Relaxed structures: IrCo6Pt

One point defect at a time was put into IrCo6Pt: Co vacancy (site 1 of 2); Pt-on-Co antisite (site 1 of 2); N interstitial. The perfect cell has 24 atoms. Its lattice was held, and the atoms relaxed.

IrCo6Pt (P-6m2), spin-polarized, relaxed in r2SCAN:
{"group": "P-6m2", "cell": {"a": 5.168, "c": 4.108}, "sites": [["Co", "3j", 0.014, 0.507, 0], ["Co", "3k", 0.1729, 0.3458, 0.5], ["Ir", "1a", 0, 0, 0], ["Pt", "1f", "2/3", "1/3", 0.5]]}

A neutral Co vacancy (site 1 of 2) in IrCo6Pt (P-6m2), 24-atom cell, spin-polarized, relaxed in r2SCAN:
23
Lattice="-2.5842 4.4759 4.1076 -2.5842 -4.4759 4.1076 5.1683 0 4.1076" pbc="T T T"
Ir -2.548 -4.413 4.134
Ir -0.036 -0.062 4.081
Co -1.313 2.239 4.058
Co 1.318 2.168 4.102
Co 1.242 -2.268 4.16
Co 2.572 0.017 4.157
Pt -2.534 -1.521 6.049
Co -1.34 0.781 6.138
Co 1.335 0.783 6.15
Co -2.578 2.906 6.141
Co -1.222 -3.696 6.182
Co 1.237 -3.706 6.185
Co 0.003 -1.52 6.164
Co -3.85 0.757 6.158
Co 3.833 0.771 6.161
Co 2.574 2.928 6.173
Pt -0.008 2.988 6.161
Pt 2.634 -1.521 6.274
Co 1.158 -2.289 8.21
Ir -0.001 0 8.215
Co -2.583 0.059 8.162
Co 2.561 0.141 8.22
Co 1.365 2.251 8.221

A neutral Co vacancy (site 1 of 2) in IrCo6Pt (P-6m2), 24-atom cell, spin-polarized, relaxed in PBEsol:
23
Lattice="-2.5561 4.4274 4.0773 -2.5561 -4.4274 4.0773 5.1123 0 4.0773" pbc="T T T"
Ir -2.535 -4.379 4.081
Co 1.231 -2.233 4.103
Ir -0.032 -0.043 4.074
Co 2.544 0.031 4.103
Co -1.311 2.209 4.051
Co 1.301 2.166 4.069
Pt -2.514 -1.502 6.036
Co -1.23 -3.668 6.121
Co 1.234 -3.662 6.119
Co 0 -1.52 6.117
Co -3.796 0.76 6.115
Co -1.324 0.762 6.113
Co 1.314 0.757 6.113
Co 3.802 0.756 6.116
Co -2.55 2.9 6.111
Pt 0.003 2.95 6.116
Co 2.558 2.911 6.119
Pt 2.6 -1.499 6.196
Co -2.563 0.05 8.129
Co 1.175 -2.253 8.154
Ir 0.001 -0.001 8.155
Co 2.539 0.108 8.155
Co 1.331 2.217 8.163

A neutral Pt-on-Co antisite (site 1 of 2) in IrCo6Pt (P-6m2), 24-atom cell, spin-polarized, relaxed in r2SCAN:
24
Lattice="-2.5842 4.4759 4.1076 -2.5842 -4.4759 4.1076 5.1683 0 4.1076" pbc="T T T"
Pt -1.264 -2.254 4.108
Ir 0.036 0.04 4.113
Co 2.595 0.084 4.091
Co -1.359 2.187 4.124
Pt 2.557 -1.472 6.091
Co -3.83 0.766 6.12
Co -2.574 2.941 6.132
Co -1.25 -3.717 6.19
Co 1.245 -3.704 6.164
Pt -2.615 -1.479 6.231
Co 0.006 -1.541 6.203
Co -1.338 0.774 6.159
Co 1.348 0.785 6.17
Co 3.823 0.777 6.161
Co 2.578 2.916 6.152
Pt 0.003 2.982 6.161
Co -1.221 -2.262 8.23
Co 1.231 -2.269 8.215
Co -2.567 0.036 8.233
Ir 0 0 8.215
Co 2.58 0.069 8.215
Co -1.315 2.205 8.197
Co 1.349 2.189 8.201
Ir 2.567 4.425 8.21

A neutral Pt-on-Co antisite (site 1 of 2) in IrCo6Pt (P-6m2), 24-atom cell, spin-polarized, relaxed in PBEsol:
24
Lattice="-2.5561 4.4274 4.0773 -2.5561 -4.4274 4.0773 5.1123 0 4.0773" pbc="T T T"
Co 1.308 0.743 2.07
Pt -1.237 -2.238 4.077
Ir 0.028 0.042 4.085
Co 2.561 0.076 4.065
Co -1.341 2.171 4.09
Co 1.24 -3.667 6.111
Pt 2.533 -1.455 6.055
Co -3.806 0.745 6.078
Co -1.316 0.76 6.121
Co 1.322 0.769 6.121
Co 3.793 0.762 6.116
Co -2.546 2.923 6.085
Pt 0.005 2.948 6.116
Co 2.551 2.897 6.111
Pt -2.586 -1.466 6.177
Co 0.008 -1.503 6.154
Co -1.291 2.186 8.139
Co 1.332 2.17 8.143
Ir 2.533 4.382 8.147
Co -1.213 -2.238 8.167
Co 1.216 -2.245 8.155
Co -2.538 0.025 8.17
Ir 0.005 -0.003 8.155
Co 2.552 0.069 8.154

A neutral N interstitial in IrCo6Pt (P-6m2), 24-atom cell, spin-polarized, relaxed in r2SCAN:
{"group": "R3", "cell": {"a": 8.952, "c": 12.323}, "sites": [["Co", "9b", 0.0004, 0.1606, 0.8306], ["Co", "9b", 0.0004, 0.8391, 0.3296], ["Co", "9b", 0.1594, 0.0005, 0.1634], ["Co", "9b", 0.1599, 0.1598, 0.9965], ["Co", "9b", 0.1613, 0.4946, 0.1585], ["Co", "9b", 0.1633, 0.6667, 0.3341], ["Ir", "9b", 0.0018, 0.3376, 0.6635], ["N", "3a", 0, 0, 0.5799], ["Pt", "9b", 0.0023, 0.6674, 0.8306]]}

A neutral N interstitial in IrCo6Pt (P-6m2), 24-atom cell, spin-polarized, relaxed in PBEsol:
{"group": "R3", "cell": {"a": 8.855, "c": 12.232}, "sites": [["Co", "9b", 0.0002, 0.1718, 0.8403], ["Co", "9b", 0.0003, 0.1617, 0.51], ["Co", "9b", 0.0006, 0.8393, 0.6761], ["Co", "9b", 0.1603, 0.1597, 0.3434], ["Co", "9b", 0.1631, 0.0001, 0.1772], ["Co", "9b", 0.1654, 0.667, 0.6798], ["Ir", "9b", 0.0016, 0.3382, 0.0101], ["N", "3a", 0, 0, 0.9251], ["Pt", "9b", 0.0035, 0.669, 0.177]]}
